Crystal record: LiCo11O17 (R3m)

The starting structure is that of NaAl11O17 (R3m), with Al replaced by Co, and Na replaced by Li.

VASP relaxed the atoms and the lattice in PBE+U, with PBE PAW potentials (Li_sv, O, Co), a 520 eV cutoff, Gaussian smearing of 0.05 eV, U = 3.32 eV on Co d and 5×5×5 k-points along the computed cell's own vectors. r2SCAN was run once at that geometry, with no U, from the same starting spins. The spins are collinear and spin–orbit coupling is left out, so no moment has an orbital part. An atom's moment is the part within a sphere round it, so the atoms' moments needn't add up to the cell's. In a test, such moments on V to Ni lay typically 0.2 to 0.4 μB from measured ordered moments. In a test, a search of spin orders like the one below ended with antiparallel spins for three in four known antiferromagnets, and with parallel ones for seven in eight ferromagnets.

Computing times, on virtual CPUs of a shared server
Method | k-points | Work | Runs | Total CPU time
PBE+U (VASP) | 5×5×5 | 1 cell of 29 atoms, relaxed | 21 | 100 h
r2SCAN (VASP) | 5×5×5 | 1 cell of 29 atoms, fixed geometry | 1 | 18 h
A total includes any relaxation, mostly from another method's geometry, and further runs for band edges, spin states, other properties or references, whose cells and meshes can differ.

The atoms moved far, or the cell changed much in shape, as it relaxed. So its bonds may not be those of the starting structure. In a metal, r2SCAN tends to overstate moments. The PBE+U formation energy is against the pure elements, each relaxed by the same method but with no U on Co. It includes the fitted corrections of Wang et al. (2021) that the Materials Project uses: −0.687 eV for each O and −1.638 eV for each Co. In a test on known compounds, such values lay typically 0.05 eV per atom from measured enthalpies, and over 0.18 in one case of ten. It doesn't show whether the crystal is stable against other compounds.

Net spin moment of the 29-atom cell: PBE+U gives 5.93 μB, r2SCAN gives 6.25 μB
Formation energy: PBE+U gives −1.306 eV/atom
Volume: PBE+U gives 11.31 Å³ per atom

In PBE+U the state given has antiparallel spins that don't cancel, and no gap or one of under 0.1 eV. Its spins started with sizes of 0.6 μB on some of the Co. The crystal was first relaxed from a start with parallel spins, and two other patterns of signs were then tried at that geometry. The lower lay 9 meV per atom of Co below the first state, so it was relaxed in its turn and is the one given. The first had parallel spins, with a net moment of 11.99 μB for this cell. So small a difference leaves the true order open. The relaxation kept the symmetry of the atoms and their starting spins. Any distortions of under 0.02 Å were then averaged out. r2SCAN reached another spin state than PBE+U did.

The crystal is trigonal, R3m (No. 160, hexagonal axes), with a = 5.679 Å, c = 35.213 Å. These and the sites are of the conventional cell, and the computed one has 29 atoms.

Element | Site | Position | Spin moment in PBE+U (μB) | Spin moment in r2SCAN (μB)
Li | 3a | 0, 0, 0.2013 | 0.00 | 0.00
O | 3a | 0, 0, 0.7045 | 0.05 | 0.05
O | 3a | 0, 0, 0.9045 | −0.01 | −0.02
O | 9b | 0.1478, 0.2956, 0.0348 | 0.02 | 0.08
O | 9b | 0.5186, 0.0372, 0.2973 | 0.03 | 0.03
O | 9b | 0.1570, 0.3140, 0.2353 | 0.07 | −0.21
O | 9b | 0.5097, 0.0195, 0.0939 | −0.18 | 0.30
O | 3a | 0, 0, 0.4996 | 0.24 | −0.24
O | 3a | 0, 0, 0.2936 | 0.04 | 0.06
O | 3a | 0, 0, 0.0944 | 0.05 | 0.00
Co | 9b | 0.3336, 0.1668, 0.0669 | −0.26 | 0.29
Co | 3a | 0, 0, 0.9991 | 0.08 | 0.04
Co | 3a | 0, 0, 0.5487 | −1.79 | −2.94
Co | 3a | 0, 0, 0.4485 | 2.44 | 2.72
Co | 3a | 0, 0, 0.6491 | 2.65 | 2.57
Co | 3a | 0, 0, 0.3487 | 2.63 | 2.61
Co | 9b | 0.3373, 0.1686, 0.2650 | 0.10 | −0.08